Relaxed structures: LiNbO3

The crystal structure of LiNbO3 was changed from C2/c to R-3, R-3c or R3c. The composition was held, and the atoms and the lattice relaxed within each structure's symmetry.

LiNbO3 (C2/c), relaxed in WC (SIESTA):
{"group": "C2/c", "cell": {"a": 5.596, "b": 8.747, "c": 9.893, "beta": 93.9}, "sites": [["Li", "4e", 0, 0.2599, 0.25], ["Li", "4e", 0, 0.3667, 0.75], ["Nb", "8f", 0.2485, 0.0728, 0.5083], ["O", "8f", 0.0621, 0.4537, 0.1172], ["O", "8f", 0.08, 0.0797, 0.1002], ["O", "8f", 0.1953, 0.2494, 0.6239]]}

LiNbO3 (R-3), relaxed in WC (SIESTA):
{"group": "R-3", "cell": {"a": 5.212, "c": 14.182}, "sites": [["Li", "6c", 0, 0, 0.3577], ["Nb", "6c", 0, 0, 0.1446], ["O", "18f", 0.0177, 0.6377, 0.4218]]}

LiNbO3 (R-3c), unstable to distortion according to a learned potential, relaxed in WC (SIESTA):
{"group": "R-3c", "cell": {"a": 5.221, "c": 13.6}, "sites": [["Li", "6a", 0, 0, 0.25], ["Nb", "6b", 0, 0, 0], ["O", "18e", 0, 0.3819, 0.25]]}

LiNbO3 (R3c), relaxed in WC (SIESTA):
{"group": "R3c", "cell": {"a": 5.166, "c": 13.8}, "sites": [["Li", "6a", 0, 0, 0.2202], ["Nb", "6a", 0, 0, 0.0009], ["O", "18b", 0.0113, 0.382, 0.269]]}
